Relaxed structures: PdNiIn2Bi

Biaxial strain was applied to PdNiIn2Bi in the (10-10) plane. Positive strain is tensile. Indices refer to the conventional cell of the ordered crystal (P3m1). The atoms and the rest of the lattice relaxed, so that the only stress is the imposed one.

PdNiIn2Bi (P3m1), relaxed in PBEsol (VASP):
{"group": "P3m1", "cell": {"a": 4.462, "c": 5.867}, "sites": [["Bi", "1b", "1/3", "2/3", 0.341], ["In", "1a", 0, 0, 0.6656], ["In", "1c", "2/3", "1/3", 0.0004], ["Ni", "1a", 0, 0, 0.1471], ["Pd", "1b", "1/3", "2/3", 0.8458]]}

PdNiIn2Bi (P3m1), +0.75% biaxial strain in the (10-10) plane, relaxed in r2SCAN (VASP):
{"group": "Cm", "cell": {"a": 7.694, "b": 4.52, "c": 5.975, "beta": 90.03}, "sites": [["Bi", "2a", 0.0023, 0, 0.3385], ["In", "2a", 0.1636, 0.5, 0.6676], ["In", "2a", 0.3339, 0, 0.0003], ["Ni", "2a", 0.1689, 0.5, 0.152], ["Pd", "2a", 0.4979, 0.5, 0.8416]]}

PdNiIn2Bi (P3m1), +0.75% biaxial strain in the (10-10) plane, relaxed in PBEsol (VASP):
{"group": "Cm", "cell": {"a": 7.65, "b": 4.495, "c": 5.911, "beta": 90.07}, "sites": [["Bi", "2a", 0.0023, 0, 0.3406], ["In", "2a", 0.1636, 0.5, 0.6663], ["In", "2a", 0.334, 0, 0.0011], ["Ni", "2a", 0.1688, 0.5, 0.1464], ["Pd", "2a", 0.498, 0.5, 0.8456]]}

PdNiIn2Bi (P3m1), +1.5% biaxial strain in the (10-10) plane, relaxed in r2SCAN (VASP):
{"group": "Cm", "cell": {"a": 7.623, "b": 4.554, "c": 6.019, "beta": 90.03}, "sites": [["Bi", "2a", 0.0044, 0, 0.3382], ["In", "2a", 0.1607, 0.5, 0.6679], ["In", "2a", 0.3346, 0, 0.0012], ["Ni", "2a", 0.1709, 0.5, 0.1511], ["Pd", "2a", 0.4961, 0.5, 0.8415]]}

PdNiIn2Bi (P3m1), +1.5% biaxial strain in the (10-10) plane, relaxed in PBEsol (VASP):
{"group": "Cm", "cell": {"a": 7.58, "b": 4.529, "c": 5.955, "beta": 90.12}, "sites": [["Bi", "2a", 0.4957, 0.5, 0.6596], ["In", "2a", 0.1654, 0.5, 0.9981], ["In", "2a", 0.3394, 0, 0.3332], ["Ni", "2a", 0.329, 0, 0.8547], ["Pd", "2a", 0.0038, 0, 0.1544]]}

PdNiIn2Bi (P3m1), +2.25% biaxial strain in the (10-10) plane, relaxed in r2SCAN (VASP):
{"group": "Cm", "cell": {"a": 7.563, "b": 4.587, "c": 6.064, "beta": 90.11}, "sites": [["Bi", "2a", 0.0063, 0, 0.3381], ["In", "2a", 0.1578, 0.5, 0.6688], ["In", "2a", 0.3351, 0, 0.0025], ["Ni", "2a", 0.173, 0.5, 0.1486], ["Pd", "2a", 0.4945, 0.5, 0.842]]}

PdNiIn2Bi (P3m1), +2.25% biaxial strain in the (10-10) plane, relaxed in PBEsol (VASP):
{"group": "Cm", "cell": {"a": 7.519, "b": 4.562, "c": 5.999, "beta": 90.16}, "sites": [["Bi", "2a", 0.494, 0.5, 0.6598], ["In", "2a", 0.1649, 0.5, 0.9973], ["In", "2a", 0.342, 0, 0.3326], ["Ni", "2a", 0.3271, 0, 0.8558], ["Pd", "2a", 0.0053, 0, 0.1544]]}

PdNiIn2Bi (P3m1), +2.25% biaxial strain in the (10-10) plane, other dimensions held, relaxed in r2SCAN (VASP):
{"group": "Cm", "cell": {"a": 7.771, "b": 4.587, "c": 6.064, "beta": 90.0}, "sites": [["Bi", "2a", 0.4974, 0.5, 0.3362], ["In", "2a", 0.1659, 0.5, 0.0014], ["In", "2a", 0.3371, 0, 0.673], ["Ni", "2a", 0.3304, 0, 0.1453], ["Pd", "2a", 0.0025, 0, 0.844]]}

PdNiIn2Bi (P3m1), +2.25% biaxial strain in the (10-10) plane, other dimensions held, relaxed in PBEsol (VASP):
{"group": "Cm", "cell": {"a": 7.728, "b": 4.562, "c": 5.999, "beta": 90.0}, "sites": [["Bi", "2a", 0.4975, 0.5, 0.3385], ["In", "2a", 0.1659, 0.5, 0.0019], ["In", "2a", 0.337, 0, 0.671], ["Ni", "2a", 0.3305, 0, 0.1406], ["Pd", "2a", 0.0025, 0, 0.848]]}
